Relaxed structures: Ba2MgAl2As4

Films of Ba2MgAl2As4 with (010) faces were cut to different thicknesses. Each has the bulk's composition, and bare surfaces. Indices refer to the conventional cell of the ordered crystal (C2/m). The in-plane lattice was held at the bulk's, and all atoms relaxed.

Ba2MgAl2As4 (C2/m), relaxed in r2SCAN+rVV10:
{"group": "C2/m", "cell": {"a": 15.776, "b": 4.046, "c": 7.559, "beta": 108.73}, "sites": [["Al", "4i", 0.1692, 0.5, 0.9839], ["As", "4i", 0.0204, 0.5, 0.767], ["As", "4i", 0.2133, 0, 0.1892], ["Ba", "4i", 0.1215, 0, 0.5402], ["Mg", "2a", 0, 0, 0]]}

The (010) surface of Ba2MgAl2As4 (C2/m), 4.0 Å film, relaxed in r2SCAN:
18
Lattice="15.2488 0.0659 0 -1.2582 7.4866 0 0 0 15.0199" pbc="T T F"
As 7.51 4.692 5.388
Ba 9.452 1.733 5.891
Ba 4.618 6.085 5.951
Al 9.321 5.339 6.773
As 2.961 0.06 6.858
As 11.288 3.981 7.025
Al 2.28 2.413 7.129
As 0.006 2.891 7.164
Mg 6.602 3.388 7.359
Mg 0.393 0.391 7.661
As 6.988 0.889 7.856
Al 4.715 1.366 7.891
As 9.697 7.351 7.995
As 4.034 3.719 8.161
Al 11.665 5.993 8.247
Ba 12.792 2.113 9.129
Ba 1.118 5.181 9.069
As 13.476 6.64 9.632

The (010) surface of Ba2MgAl2As4 (C2/m), 4.0 Å film, relaxed in PBEsol:
18
Lattice="15.0029 0.0142 0 -1.2629 7.3915 0 0 0 15.0199" pbc="T T F"
As 7.365 4.564 5.333
Ba 9.291 1.689 5.871
Ba 4.531 5.966 5.992
Al 9.159 5.231 6.74
As 2.897 0.035 6.796
As 11.134 3.87 7.023
Al 2.224 2.396 7.122
As -0.062 2.89 7.135
Mg 6.536 3.329 7.394
Mg 0.334 0.377 7.626
As 6.931 0.816 7.885
Al 4.645 1.31 7.898
As 9.475 7.241 7.997
As 3.972 3.671 8.224
Al 11.45 5.881 8.28
Ba 1.076 5.131 9.027
Ba 12.581 2.031 9.149
As 13.245 6.547 9.687

The (010) surface of Ba2MgAl2As4 (C2/m), 4.0 Å film, relaxed in r2SCAN+rVV10:
18
Lattice="15.1489 0.0402 0 -1.2624 7.4527 0 0 0 15.0199" pbc="T T F"
As 7.452 4.65 5.368
Ba 9.396 1.695 5.869
Ba 4.568 6.036 5.942
As 2.93 0.052 6.843
Al 9.255 5.298 6.759
As 11.223 3.942 7.016
Al 2.257 2.405 7.131
As -0.014 2.89 7.167
Mg 6.575 3.365 7.368
Mg 0.368 0.384 7.652
As 6.957 0.86 7.853
Al 4.686 1.344 7.889
As 9.606 7.3 8.004
As 4.013 3.698 8.177
Al 11.574 5.945 8.26
Ba 1.112 5.166 9.077
Ba 12.696 2.094 9.151
As 13.377 6.593 9.652

The (010) surface of Ba2MgAl2As4 (C2/m), 6.1 Å film, relaxed in r2SCAN:
27
Lattice="15.2488 0.0659 0 -1.2582 7.4866 0 0 0 17.0387" pbc="T T F"
As 4.249 3.437 6.333
As 9.744 4.117 6.337
As 0.14 1.903 6.424
As 13.851 5.655 6.424
Ba 9.651 0.691 6.461
Ba 4.339 6.864 6.461
Al 2.414 1.851 6.738
Al 11.577 5.707 6.739
Mg 6.996 3.778 6.913
Mg 0 0.002 8.519
As 3.322 0.264 8.519
As 7.161 1.664 8.521
Al 4.78 2.42 8.519
Ba 13.087 2.968 8.518
Ba 0.903 4.589 8.52
Al 9.21 5.137 8.52
As 6.829 5.893 8.518
As 10.668 7.293 8.52
Mg 6.994 3.779 10.125
Al 2.413 1.85 10.299
Al 11.576 5.706 10.3
Ba 9.651 0.692 10.577
As 0.139 1.901 10.615
As 13.85 5.654 10.615
Ba 4.339 6.865 10.577
As 4.246 3.44 10.702
As 9.741 4.12 10.706

The (010) surface of Ba2MgAl2As4 (C2/m), 6.1 Å film, relaxed in PBEsol:
27
Lattice="15.0029 0.0142 0 -1.2629 7.3915 0 0 0 17.0387" pbc="T T F"
As 4.117 3.406 6.331
As 9.623 4.004 6.331
As 0.005 1.817 6.385
As 13.734 5.593 6.385
Ba 9.518 0.598 6.497
Ba 4.221 6.812 6.497
Al 2.3 1.801 6.759
Al 11.44 5.609 6.759
Mg 6.87 3.705 6.885
Mg 0 0.002 8.519
As 3.2 0.205 8.519
As 7.041 1.596 8.52
Al 4.648 2.412 8.519
Ba 12.834 2.932 8.519
Ba 0.905 4.478 8.519
Al 9.091 4.998 8.52
As 6.698 5.814 8.519
As 10.539 7.205 8.519
Mg 6.869 3.705 10.154
Al 2.299 1.801 10.279
Al 11.44 5.609 10.28
Ba 9.518 0.598 10.542
Ba 4.221 6.812 10.542
As 0.005 1.817 10.654
As 4.116 3.406 10.707
As 9.622 4.004 10.708
As 13.734 5.593 10.654

The (010) surface of Ba2MgAl2As4 (C2/m), 6.1 Å film, relaxed in r2SCAN+rVV10:
27
Lattice="15.1489 0.0402 0 -1.2624 7.4527 0 0 0 17.0387" pbc="T T F"
As 4.194 3.427 6.34
As 9.694 4.068 6.342
As 0.096 1.884 6.417
As 13.791 5.614 6.417
Ba 9.597 0.661 6.464
Ba 4.289 6.836 6.464
Al 2.372 1.821 6.718
Al 11.514 5.677 6.719
Mg 6.944 3.748 6.906
Mg 0 0.002 8.519
As 3.271 0.254 8.519
As 7.107 1.642 8.52
Al 4.727 2.406 8.519
Ba 12.973 2.95 8.519
Ba 0.913 4.547 8.52
Al 9.159 5.091 8.52
As 6.779 5.855 8.518
As 10.615 7.244 8.52
Mg 6.942 3.749 10.133
Al 2.371 1.82 10.32
Al 11.514 5.677 10.321
Ba 9.597 0.661 10.575
As 0.095 1.883 10.622
As 13.79 5.613 10.622
Ba 4.289 6.836 10.575
As 4.192 3.429 10.697
As 9.692 4.07 10.699

The (010) surface of Ba2MgAl2As4 (C2/m), 8.1 Å film, relaxed in r2SCAN:
36
Lattice="15.2488 0.0659 0 -1.2582 7.4866 0 0 0 19.0575" pbc="T T F"
As 0.241 1.938 6.372
As 4.181 3.502 6.444
As 9.809 4.055 6.444
As 13.748 5.62 6.372
Ba 9.538 0.736 6.723
Al 2.493 1.747 6.703
Al 11.497 5.811 6.703
Ba 4.452 6.822 6.723
Mg 6.995 3.779 7.1
Ba 12.935 3.005 8.118
Ba 1.055 4.553 8.118
Mg 0 0.003 8.174
As 3.294 0.222 8.532
As 10.696 7.336 8.532
As 7.054 1.714 8.615
Al 4.724 2.378 8.575
Al 9.266 5.18 8.575
As 6.936 5.844 8.615
As -0.059 2.068 10.443
As 14.049 5.49 10.443
Al 2.271 1.404 10.482
As 3.701 3.56 10.526
As 10.289 3.998 10.526
Al 11.719 6.154 10.482
Ba 9.308 0.843 10.939
Mg 6.995 3.779 10.884
Ba 4.682 6.715 10.939
Mg 0 0.003 11.958
Ba 12.705 3.112 12.334
Ba 1.285 4.446 12.334
Al 4.502 2.035 12.354
Al 9.488 5.523 12.354
As 2.813 0.279 12.614
As 11.177 7.279 12.614
As 6.753 1.843 12.686
As 7.237 5.715 12.686

The (010) surface of Ba2MgAl2As4 (C2/m), 8.1 Å film, relaxed in PBEsol:
36
Lattice="15.0029 0.0142 0 -1.2629 7.3915 0 0 0 19.0575" pbc="T T F"
As 0.104 1.912 6.434
As 4.06 3.462 6.425
As 9.68 3.949 6.425
As 13.635 5.499 6.434
Ba 9.43 0.662 6.681
Al 2.378 1.69 6.698
Al 11.362 5.721 6.698
Ba 4.309 6.749 6.681
Mg 6.87 3.705 7.015
Ba 12.677 2.966 8.226
Ba 1.063 4.445 8.226
Mg 0 0.003 8.305
As 3.206 0.179 8.535
As 10.534 7.232 8.535
As 6.965 1.641 8.558
Al 4.634 2.342 8.551
Al 9.106 5.069 8.551
As 6.774 5.77 8.558
Al 2.236 1.366 10.507
As -0.096 2.067 10.5
As 3.664 3.53 10.523
As 10.076 3.881 10.523
As 13.835 5.344 10.5
Al 11.503 6.045 10.507
Ba 9.196 0.756 10.831
Mg 6.87 3.706 10.753
Ba 4.544 6.655 10.831
Mg 0 0.003 12.042
Al 4.492 2.018 12.36
Ba 12.442 3.06 12.377
Ba 1.297 4.351 12.377
Al 9.248 5.393 12.36
As 2.81 0.246 12.633
As 6.765 1.796 12.624
As 6.974 5.615 12.624
As 10.93 7.165 12.633

The (010) surface of Ba2MgAl2As4 (C2/m), 8.1 Å film, relaxed in r2SCAN+rVV10:
36
Lattice="15.1489 0.0402 0 -1.2624 7.4527 0 0 0 19.0575" pbc="T T F"
As 0.196 1.929 6.398
As 4.138 3.475 6.433
As 9.748 4.023 6.433
As 13.69 5.569 6.398
Ba 9.492 0.706 6.701
Al 2.449 1.72 6.694
Al 11.437 5.778 6.694
Ba 4.394 6.792 6.701
Mg 6.943 3.749 7.066
Mg 0 0.003 8.221
Ba 12.828 2.989 8.164
Ba 1.058 4.509 8.164
As 3.257 0.208 8.535
As 10.629 7.29 8.535
As 7.012 1.695 8.597
Al 4.686 2.362 8.566
Al 9.2 5.137 8.566
As 6.874 5.803 8.597
Al 2.257 1.39 10.492
As -0.07 2.056 10.461
As 3.685 3.544 10.522
As 10.2 3.954 10.522
As 13.955 5.442 10.461
Al 11.629 6.108 10.492
Mg 6.943 3.749 10.836
Ba 9.264 0.803 10.893
Ba 4.622 6.695 10.893
Mg 0 0.003 11.992
Al 4.494 2.032 12.364
Ba 12.6 3.085 12.356
Ba 1.286 4.413 12.356
Al 9.392 5.466 12.364
As 2.805 0.276 12.625
As 11.081 7.222 12.625
As 6.746 1.822 12.659
As 7.139 5.676 12.659
